Relaxed structures: Cd6SeS2Te3

In Cd6SeS2Te3, every Cd atom was replaced by Zn or Hg. Each began in the structure of Cd6SeS2Te3, and the atoms and the lattice relaxed within its symmetry.

Zn6SeS2Te3 (P31m), relaxed in PBEsol:
{"group": "P31m", "cell": {"a": 7.045, "c": 6.69}, "sites": [["S", "2b", "1/3", "2/3", 0.3779], ["Se", "1a", 0, 0, 0.3775], ["Te", "3c", 0, 0.3373, 0.8717], ["Zn", "1a", 0, 0, 0.0142], ["Zn", "2b", "1/3", "2/3", 0.0316], ["Zn", "3c", 0, 0.3454, 0.4788]]}

Hg6SeS2Te3 (P31m), relaxed in PBEsol:
{"group": "P31m", "cell": {"a": 7.63, "c": 7.237}, "sites": [["Hg", "1a", 0, 0, 0.0103], ["Hg", "2b", "1/3", "2/3", 0.0297], ["Hg", "3c", 0, 0.3427, 0.4815], ["S", "2b", "1/3", "2/3", 0.3793], ["Se", "1a", 0, 0, 0.3767], ["Te", "3c", 0, 0.3377, 0.8708]]}

Hg6SeS2Te3 (P31m), held on the lattice of Cd6SeS2Te3, relaxed in PBEsol:
{"group": "P31m", "cell": {"a": 7.585, "c": 7.18}, "sites": [["Hg", "1a", 0, 0, 0.0105], ["Hg", "2b", "1/3", "2/3", 0.03], ["Hg", "3c", 0, 0.3428, 0.4806], ["S", "2b", "1/3", "2/3", 0.3802], ["Se", "1a", 0, 0, 0.3777], ["Te", "3c", 0, 0.3377, 0.8705]]}
